Relaxed structures: Zr2TiNbN4

In Zr2TiNbN4, every Nb atom was replaced by V or Hf. Each began in the structure of Zr2TiNbN4, and the atoms and the lattice relaxed within its symmetry.

Zr2TiNbN4 (P3m1), relaxed in PBEsol (our DFT code):
{"group": "P3m1", "cell": {"a": 3.051, "c": 10.745}, "sites": [["N", "1c", "2/3", "1/3", 0.0112], ["N", "1c", "2/3", "1/3", 0.2468], ["N", "1c", "2/3", "1/3", 0.4903], ["N", "1c", "2/3", "1/3", 0.7523], ["Nb", "1b", "1/3", "2/3", 0.3685], ["Ti", "1a", 0, 0, 0.124], ["Zr", "1a", 0, 0, 0.6249], ["Zr", "1b", "1/3", "2/3", 0.8819]]}

Zr2TiNbN4 (P3m1), relaxed in vdW-DF3-opt2 (Quantum ESPRESSO):
{"group": "P3m1", "cell": {"a": 3.064, "c": 10.821}, "sites": [["N", "1c", "2/3", "1/3", 0.011], ["N", "1c", "2/3", "1/3", 0.2467], ["N", "1c", "2/3", "1/3", 0.4906], ["N", "1c", "2/3", "1/3", 0.7524], ["Nb", "1b", "1/3", "2/3", 0.3685], ["Ti", "1a", 0, 0, 0.1239], ["Zr", "1a", 0, 0, 0.625], ["Zr", "1b", "1/3", "2/3", 0.8818]]}

Zr2TiNbN4 (P3m1), relaxed in LDA (VASP):
{"group": "P3m1", "cell": {"a": 3.034, "c": 10.689}, "sites": [["N", "1c", "2/3", "1/3", 0.0116], ["N", "1c", "2/3", "1/3", 0.2467], ["N", "1c", "2/3", "1/3", 0.49], ["N", "1c", "2/3", "1/3", 0.7524], ["Nb", "1b", "1/3", "2/3", 0.3682], ["Ti", "1a", 0, 0, 0.1242], ["Zr", "1a", 0, 0, 0.6247], ["Zr", "1b", "1/3", "2/3", 0.8822]]}

Zr2TiNbN4 (P3m1), relaxed in r2SCAN+SOC (our DFT code):
{"group": "P3m1", "cell": {"a": 3.07, "c": 10.842}, "sites": [["N", "1c", "2/3", "1/3", 0.0107], ["N", "1c", "2/3", "1/3", 0.2467], ["N", "1c", "2/3", "1/3", 0.4908], ["N", "1c", "2/3", "1/3", 0.7527], ["Nb", "1b", "1/3", "2/3", 0.3686], ["Ti", "1a", 0, 0, 0.1235], ["Zr", "1a", 0, 0, 0.6253], ["Zr", "1b", "1/3", "2/3", 0.8817]]}

Zr2TiNbN4 (P3m1), relaxed in HSE06 (our DFT code):
{"group": "P3m1", "cell": {"a": 3.053, "c": 10.777}, "sites": [["N", "1c", "2/3", "1/3", 0.0101], ["N", "1c", "2/3", "1/3", 0.2462], ["N", "1c", "2/3", "1/3", 0.4911], ["N", "1c", "2/3", "1/3", 0.7532], ["Nb", "1b", "1/3", "2/3", 0.3687], ["Ti", "1a", 0, 0, 0.1235], ["Zr", "1a", 0, 0, 0.6253], ["Zr", "1b", "1/3", "2/3", 0.8818]]}

Zr2TiNbN4 (P3m1), relaxed in HISS (our DFT code):
{"group": "P3m1", "cell": {"a": 3.046, "c": 10.751}, "sites": [["N", "1c", "2/3", "1/3", 0.0099], ["N", "1c", "2/3", "1/3", 0.246], ["N", "1c", "2/3", "1/3", 0.4914], ["N", "1c", "2/3", "1/3", 0.7533], ["Nb", "1b", "1/3", "2/3", 0.3687], ["Ti", "1a", 0, 0, 0.1235], ["Zr", "1a", 0, 0, 0.6255], ["Zr", "1b", "1/3", "2/3", 0.8818]]}

Zr2TiVN4 (P3m1), relaxed in PBEsol (our DFT code):
{"group": "P3m1", "cell": {"a": 3.002, "c": 10.574}, "sites": [["N", "1c", "2/3", "1/3", 0.0148], ["N", "1c", "2/3", "1/3", 0.2542], ["N", "1c", "2/3", "1/3", 0.4816], ["N", "1c", "2/3", "1/3", 0.7497], ["Ti", "1a", 0, 0, 0.1308], ["V", "1b", "1/3", "2/3", 0.3685], ["Zr", "1a", 0, 0, 0.6183], ["Zr", "1b", "1/3", "2/3", 0.8823]]}

Zr2TiVN4 (P3m1), relaxed in vdW-DF3-opt2 (Quantum ESPRESSO):
{"group": "P3m1", "cell": {"a": 3.016, "c": 10.65}, "sites": [["N", "1c", "2/3", "1/3", 0.0145], ["N", "1c", "2/3", "1/3", 0.254], ["N", "1c", "2/3", "1/3", 0.4819], ["N", "1c", "2/3", "1/3", 0.7498], ["Ti", "1a", 0, 0, 0.1307], ["V", "1b", "1/3", "2/3", 0.3684], ["Zr", "1a", 0, 0, 0.6184], ["Zr", "1b", "1/3", "2/3", 0.8822]]}

Zr2TiVN4 (P3m1), relaxed in LDA (VASP):
{"group": "P3m1", "cell": {"a": 2.984, "c": 10.517}, "sites": [["N", "1c", "2/3", "1/3", 0.0153], ["N", "1c", "2/3", "1/3", 0.2542], ["N", "1c", "2/3", "1/3", 0.4809], ["N", "1c", "2/3", "1/3", 0.7496], ["Ti", "1a", 0, 0, 0.1312], ["V", "1b", "1/3", "2/3", 0.3682], ["Zr", "1a", 0, 0, 0.6179], ["Zr", "1b", "1/3", "2/3", 0.8827]]}

Zr2TiVN4 (P3m1), relaxed in r2SCAN+SOC (our DFT code):
{"group": "P3m1", "cell": {"a": 3.022, "c": 10.665}, "sites": [["N", "1c", "2/3", "1/3", 0.0141], ["N", "1c", "2/3", "1/3", 0.2537], ["N", "1c", "2/3", "1/3", 0.4824], ["N", "1c", "2/3", "1/3", 0.7501], ["Ti", "1a", 0, 0, 0.1305], ["V", "1b", "1/3", "2/3", 0.3685], ["Zr", "1a", 0, 0, 0.6186], ["Zr", "1b", "1/3", "2/3", 0.8821]]}

Zr2TiVN4 (P3m1), relaxed in HSE06 (our DFT code):
{"group": "P3m1", "cell": {"a": 3.005, "c": 10.594}, "sites": [["N", "1c", "2/3", "1/3", 0.0134], ["N", "1c", "2/3", "1/3", 0.2534], ["N", "1c", "2/3", "1/3", 0.4825], ["N", "1c", "2/3", "1/3", 0.7507], ["Ti", "1a", 0, 0, 0.1303], ["V", "1b", "1/3", "2/3", 0.3687], ["Zr", "1a", 0, 0, 0.6187], ["Zr", "1b", "1/3", "2/3", 0.8823]]}

Zr2TiVN4 (P3m1), relaxed in HISS (our DFT code):
{"group": "P3m1", "cell": {"a": 3.005, "c": 10.552}, "sites": [["N", "1c", "2/3", "1/3", 0.013], ["N", "1c", "2/3", "1/3", 0.2528], ["N", "1c", "2/3", "1/3", 0.4833], ["N", "1c", "2/3", "1/3", 0.7506], ["Ti", "1a", 0, 0, 0.1304], ["V", "1b", "1/3", "2/3", 0.369], ["Zr", "1a", 0, 0, 0.6185], ["Zr", "1b", "1/3", "2/3", 0.8824]]}

Zr2TiHfN4 (P3m1), relaxed in vdW-DF3-opt2 (Quantum ESPRESSO):
{"group": "P3m1", "cell": {"a": 3.109, "c": 10.751}, "sites": [["Hf", "1b", "1/3", "2/3", 0.3682], ["N", "1c", "2/3", "1/3", 0.0098], ["N", "1c", "2/3", "1/3", 0.2437], ["N", "1c", "2/3", "1/3", 0.4941], ["N", "1c", "2/3", "1/3", 0.7526], ["Ti", "1a", 0, 0, 0.1259], ["Zr", "1a", 0, 0, 0.6242], ["Zr", "1b", "1/3", "2/3", 0.8816]]}

Zr2TiHfN4 (P3m1), relaxed in LDA (VASP):
{"group": "P3m1", "cell": {"a": 3.077, "c": 10.621}, "sites": [["Hf", "1b", "1/3", "2/3", 0.3679], ["N", "1c", "2/3", "1/3", 0.0103], ["N", "1c", "2/3", "1/3", 0.2434], ["N", "1c", "2/3", "1/3", 0.4937], ["N", "1c", "2/3", "1/3", 0.7527], ["Ti", "1a", 0, 0, 0.1261], ["Zr", "1a", 0, 0, 0.624], ["Zr", "1b", "1/3", "2/3", 0.8819]]}

Zr2TiHfN4 (P3m1), relaxed in HISS (our DFT code):
{"group": "P3m1", "cell": {"a": 3.101, "c": 10.677}, "sites": [["Hf", "1b", "1/3", "2/3", 0.3684], ["N", "1c", "2/3", "1/3", 0.0091], ["N", "1c", "2/3", "1/3", 0.2432], ["N", "1c", "2/3", "1/3", 0.4948], ["N", "1c", "2/3", "1/3", 0.753], ["Ti", "1a", 0, 0, 0.1254], ["Zr", "1a", 0, 0, 0.6246], ["Zr", "1b", "1/3", "2/3", 0.8814]]}

Zr2TiVN4 (P3m1), held on the lattice of Zr2TiNbN4, relaxed in r2SCAN (our DFT code):
{"group": "P3m1", "cell": {"a": 3.07, "c": 10.844}, "sites": [["N", "1c", "2/3", "1/3", 0.0133], ["N", "1c", "2/3", "1/3", 0.2537], ["N", "1c", "2/3", "1/3", 0.4833], ["N", "1c", "2/3", "1/3", 0.7502], ["Ti", "1a", 0, 0, 0.1299], ["V", "1b", "1/3", "2/3", 0.3688], ["Zr", "1a", 0, 0, 0.619], ["Zr", "1b", "1/3", "2/3", 0.8818]]}

Zr2TiVN4 (P3m1), held on the lattice of Zr2TiNbN4, relaxed in PBEsol (our DFT code):
{"group": "P3m1", "cell": {"a": 3.051, "c": 10.745}, "sites": [["N", "1c", "2/3", "1/3", 0.0139], ["N", "1c", "2/3", "1/3", 0.2542], ["N", "1c", "2/3", "1/3", 0.4825], ["N", "1c", "2/3", "1/3", 0.7498], ["Ti", "1a", 0, 0, 0.1302], ["V", "1b", "1/3", "2/3", 0.3687], ["Zr", "1a", 0, 0, 0.6188], ["Zr", "1b", "1/3", "2/3", 0.8819]]}

Zr2TiVN4 (P3m1), held on the lattice of Zr2TiNbN4, relaxed in vdW-DF3-opt2 (Quantum ESPRESSO):
{"group": "P3m1", "cell": {"a": 3.064, "c": 10.821}, "sites": [["N", "1c", "2/3", "1/3", 0.0137], ["N", "1c", "2/3", "1/3", 0.254], ["N", "1c", "2/3", "1/3", 0.4828], ["N", "1c", "2/3", "1/3", 0.7499], ["Ti", "1a", 0, 0, 0.1301], ["V", "1b", "1/3", "2/3", 0.3688], ["Zr", "1a", 0, 0, 0.6189], ["Zr", "1b", "1/3", "2/3", 0.8819]]}

Zr2TiVN4 (P3m1), held on the lattice of Zr2TiNbN4, relaxed in LDA (VASP):
{"group": "P3m1", "cell": {"a": 3.034, "c": 10.689}, "sites": [["N", "1c", "2/3", "1/3", 0.0144], ["N", "1c", "2/3", "1/3", 0.2543], ["N", "1c", "2/3", "1/3", 0.4818], ["N", "1c", "2/3", "1/3", 0.7497], ["Ti", "1a", 0, 0, 0.1306], ["V", "1b", "1/3", "2/3", 0.3685], ["Zr", "1a", 0, 0, 0.6184], ["Zr", "1b", "1/3", "2/3", 0.8823]]}

Zr2TiVN4 (P3m1), held on the lattice of Zr2TiNbN4, relaxed in r2SCAN+SOC (our DFT code):
{"group": "P3m1", "cell": {"a": 3.07, "c": 10.842}, "sites": [["N", "1c", "2/3", "1/3", 0.0132], ["N", "1c", "2/3", "1/3", 0.2537], ["N", "1c", "2/3", "1/3", 0.4833], ["N", "1c", "2/3", "1/3", 0.7502], ["Ti", "1a", 0, 0, 0.1299], ["V", "1b", "1/3", "2/3", 0.3688], ["Zr", "1a", 0, 0, 0.6191], ["Zr", "1b", "1/3", "2/3", 0.8818]]}

Zr2TiVN4 (P3m1), held on the lattice of Zr2TiNbN4, relaxed in HSE06 (our DFT code):
{"group": "P3m1", "cell": {"a": 3.053, "c": 10.776}, "sites": [["N", "1c", "2/3", "1/3", 0.0124], ["N", "1c", "2/3", "1/3", 0.2533], ["N", "1c", "2/3", "1/3", 0.4835], ["N", "1c", "2/3", "1/3", 0.7509], ["Ti", "1a", 0, 0, 0.1298], ["V", "1b", "1/3", "2/3", 0.3691], ["Zr", "1a", 0, 0, 0.6191], ["Zr", "1b", "1/3", "2/3", 0.8819]]}

Zr2TiVN4 (P3m1), held on the lattice of Zr2TiNbN4, relaxed in HISS (our DFT code):
{"group": "P3m1", "cell": {"a": 3.046, "c": 10.75}, "sites": [["N", "1c", "2/3", "1/3", 0.0121], ["N", "1c", "2/3", "1/3", 0.2523], ["N", "1c", "2/3", "1/3", 0.4843], ["N", "1c", "2/3", "1/3", 0.7508], ["Ti", "1a", 0, 0, 0.1302], ["V", "1b", "1/3", "2/3", 0.3693], ["Zr", "1a", 0, 0, 0.6189], ["Zr", "1b", "1/3", "2/3", 0.882]]}
